Monoclinic AuHg5 from first principles

AuHg5 was built from AuZn5 (P21/m) by replacing Zn by Hg.

VASP relaxed the cell in r2SCAN, with PBE PAW potentials (Au, Hg), a 500 eV cutoff, Gaussian smearing of 0.1 eV. A copy was also relaxed with PBEsol (GPAW).

Computing times, on virtual CPUs of a shared AMD EPYC server
Method | k-points | One run
r2SCAN (VASP) | 8×4×5 | not given
r2SCAN (GPAW) | 8×4×5 | 15 min on 8 CPUs
PBEsol (GPAW) | 8×4×5 | 5.7 min on 8 CPUs
One run is the wall time to compute the 12-atom cell from scratch, at fixed geometry with those k-points, plus any analysis of its bands, orbitals and charges, which differs between methods.

The cell's proportions changed by 44% as it relaxed. A machine-learned potential finds that this structure, once disturbed, distorts and gains at least 34 meV per atom. The density of states is a broadened average over interpolated bands, and can be 20% or more from the value at the Fermi level itself.

Monoclinic, P21/m (No. 11), with a = 4.014 Å, b = 8.425 Å, c = 8.614 Å, β = 91.2°
Hg 2e (0.381, 3/4, 0.082), 4f (0.266, 0.083, 0.616), 4f (0.181, 0.076, 0.158)
Au 2e (0.742, 1/4, 0.400)

Formation energy (eV/atom): r2SCAN gives 0.060, PBEsol gives 0.013
Volume per atom (Å³): r2SCAN gives 24.27, PBEsol gives 22.38
Density of states within 0.4 eV of E_F (states/eV per atom): r2SCAN gives 0.29, PBEsol gives 0.29

It has no band gap in r2SCAN, and the states at the Fermi level are mainly Hg s and Hg p. The machine-learned potential PET-OMAD-S has no result, as it relaxes the crystal to another structure.

In r2SCAN it is unstable against its elements.